Relaxed structures: HfSeTe

Sheets with different numbers of (0001) layers were taken from layered HfSeTe, stacked as in the bulk. Indices refer to the conventional cell of the ordered crystal (P-3m1). Each sheet stands free in vacuum, and its atoms and in-plane lattice relaxed.

HfSeTe (P-3m1), relaxed in rev-vdW-DF2 (Quantum ESPRESSO):
{"group": "P-3m1", "cell": {"a": 3.832, "c": 12.995}, "sites": [["Hf", "2c", 0, 0, 0.232], ["Se", "2d", "1/3", "2/3", 0.8826], ["Te", "2d", "1/3", "2/3", 0.3749]]}

A sheet of HfSeTe (P-3m1), 1 layer, relaxed in r2SCAN+D3(BJ) (VASP):
3
Lattice="3.867 0 0 -1.9335 3.3489 0 0 0 16.355" pbc="T T F"
Se 1.934 1.116 6.538
Hf 0 0 7.991
Te 0 2.233 9.819

A sheet of HfSeTe (P-3m1), 1 layer, relaxed in rev-vdW-DF2 (Quantum ESPRESSO):
3
Lattice="3.839 0 0 -1.9195 3.3247 0 0 0 16.355" pbc="T T F"
Se 1.92 1.108 6.511
Hf 0 0 7.989
Te 0 2.216 9.848

A sheet of HfSeTe (P-3m1), 2 layers, relaxed in r2SCAN+D3(BJ) (VASP):
6
Lattice="3.8636 0 0 -1.9318 3.346 0 0 0 22.9531" pbc="T T F"
Se 1.932 1.115 6.513
Hf 0 0 7.97
Te 0 2.231 9.794
Te 1.932 1.115 13.159
Hf 0 0 14.983
Se 0 2.231 16.44

A sheet of HfSeTe (P-3m1), 2 layers, relaxed in rev-vdW-DF2 (Quantum ESPRESSO):
6
Lattice="3.8383 0 0 -1.9191 3.324 0 0 0 22.9531" pbc="T T F"
Se 1.919 1.108 6.507
Hf 0 0 7.991
Te 0 2.216 9.847
Te 1.919 1.108 13.106
Hf 0 0 14.962
Se 0 2.216 16.446

A sheet of HfSeTe (P-3m1), 3 layers, relaxed in r2SCAN+D3(BJ) (VASP):
9
Lattice="3.8603 0 0 -1.9302 3.3431 0 0 0 29.3182" pbc="T T F"
Se 1.93 1.114 6.485
Hf 0 0 7.944
Te 0 2.229 9.769
Te 1.93 1.114 13.145
Hf 0 0 14.968
Se 0 2.229 16.426
Se 1.93 1.114 19.541
Hf 0 0 20.996
Te 0 2.229 22.824

A sheet of HfSeTe (P-3m1), 3 layers, relaxed in rev-vdW-DF2 (Quantum ESPRESSO):
9
Lattice="3.8344 0 0 -1.9172 3.3207 0 0 0 29.3182" pbc="T T F"
Se 1.917 1.107 6.491
Hf 0 0 7.977
Te 0 2.214 9.834
Te 1.917 1.107 13.09
Hf 0 0 14.946
Se 0 2.214 16.435
Se 1.917 1.107 19.499
Hf 0 0 20.982
Te 0 2.214 22.843

A sheet of HfSeTe (P-3m1), 5 layers, relaxed in r2SCAN+D3(BJ) (VASP):
15
Lattice="3.8605 0 0 -1.9303 3.3433 0 0 0 42.2814" pbc="T T F"
Se 1.93 1.114 6.505
Hf 0 0 7.963
Te 0 2.229 9.788
Te 1.93 1.114 13.14
Hf 0 0 14.963
Se 0 2.229 16.419
Se 1.93 1.114 19.497
Hf 0 0 20.953
Te 0 2.229 22.776
Te 1.93 1.114 26.108
Hf 0 0 27.931
Se 0 2.229 29.388
Se 1.93 1.114 32.485
Hf 0 0 33.939
Te 0 2.229 35.768

A sheet of HfSeTe (P-3m1), 5 layers, relaxed in rev-vdW-DF2 (Quantum ESPRESSO):
15
Lattice="3.835 0 0 -1.9175 3.3212 0 0 0 42.2814" pbc="T T F"
Se 1.917 1.107 6.482
Hf 0 0 7.968
Te 0 2.214 9.825
Te 1.917 1.107 13.083
Hf 0 0 14.939
Se 0 2.214 16.427
Se 1.917 1.107 19.472
Hf 0 0 20.96
Te 0 2.214 22.817
Te 1.917 1.107 26.081
Hf 0 0 27.937
Se 0 2.214 29.426
Se 1.917 1.107 32.462
Hf 0 0 33.944
Te 0 2.214 35.804
